Magnetic moments of EuNi7In6 (Ibam)

The starting structure is Materials Project mp-1213431.

VASP relaxed the atoms and the lattice in PBE+U, with PBE PAW potentials (Ni_pv, In_d, Eu), a 520 eV cutoff, Gaussian smearing of 0.1 eV, U = 6 eV on Eu f and 4×4×4 k-points along the computed cell's own vectors. The spins are collinear and spin–orbit coupling is left out, so no moment has an orbital part. An atom's moment is the part within a sphere round it, so the atoms' moments needn't add up to the cell's. In a test, a search of spin orders like the one below ended with antiparallel spins for three in four known antiferromagnets, and with parallel ones for seven in eight ferromagnets.

Computing times, on virtual CPUs of a shared Intel Xeon server
Method | k-points | Work | Runs | Total CPU time
PBE+U (VASP) | 4×4×4 | 1 cell of 28 atoms, relaxed | 4 | 57 h
A total includes any relaxation, mostly from another method's geometry, and further runs for band edges, spin states, other properties or references, whose cells and meshes can differ.

The PBE+U formation energy is against the pure elements, each relaxed by the same method, and has no fitted corrections. In a test on known compounds, such values lay typically 0.05 eV per atom from measured enthalpies, and over 0.18 in one case of ten. It doesn't show whether the crystal is stable against other compounds.

The crystal is orthorhombic (Ibam). Its 28-atom cell in JSON:
{"lattice_angstrom": [[-4.0568, 4.6947, 6.2913], [4.0568, -4.6947, 6.2913], [4.0568, 4.6947, -6.2913]], "species": ["Ni", "Ni", "Ni", "Ni", "Ni", "Ni", "Ni", "Ni", "Ni", "Ni", "Ni", "Ni", "Ni", "Ni", "In", "In", "In", "In", "In", "In", "In", "In", "In", "In", "In", "In", "Eu", "Eu"], "fractional": [[0.2593, 0.0755, 0.3348], [0.7407, 0.9245, 0.6652], [0.7593, 0.4245, 0.1838], [0.2407, 0.5755, 0.8162], [0.2573, 0.2932, 0.2093], [0.7427, 0.7068, 0.7907], [0.0839, 0.048, 0.7907], [0.4161, 0.2068, 0.9642], [0.9161, 0.952, 0.2093], [0.5839, 0.7932, 0.0358], [0.2427, 0.452, 0.0358], [0.7573, 0.548, 0.9642], [0.0, 0.0, 0.0], [0.5, 0.5, 0.0], [0.0439, 0.3243, 0.3681], [0.9561, 0.6757, 0.6319], [0.5439, 0.1757, 0.7196], [0.4561, 0.8243, 0.2804], [0.5533, 0.5336, 0.3671], [0.4467, 0.4664, 0.6329], [0.1666, 0.1862, 0.6329], [0.3334, 0.9664, 0.0196], [0.8334, 0.8138, 0.3671], [0.6666, 0.0336, 0.9804], [0.9467, 0.3138, 0.9804], [0.0533, 0.6862, 0.0196], [0.25, 0.75, 0.5], [0.75, 0.25, 0.5]]}

Spin moments in μB, in the same order of atoms:
PBE+U: −0.01 −0.01 −0.01 −0.01 −0.01 −0.01 −0.01 −0.01 −0.01 −0.01 −0.01 −0.01 0.02 0.02 0.00 0.00 0.00 0.00 0.00 0.00 0.00 0.00 0.00 0.00 0.00 0.00 6.73 6.73

Property | Method and value
Net spin moment of the 28-atom cell | PBE+U gives 14.21 μB
Formation energy | PBE+U gives −0.201 eV/atom
Volume | PBE+U gives 17.12 Å³ per atom

In PBE+U the state given has parallel spins, and no gap or one of under 0.1 eV. Its spins started with sizes of 1.5 μB on Ni and 7 μB on Eu. The crystal was first relaxed from a start with the spin of Eu opposed to those of the 3d metals, and two other patterns of signs were then tried at that geometry. The first state is the one given. The nearest other had antiparallel spins that cancel, and lay 1 meV per atom of Eu above it. So small a difference leaves the true order open. The relaxation kept the symmetry of the atoms and their starting spins. Any distortions of under 0.02 Å were then averaged out.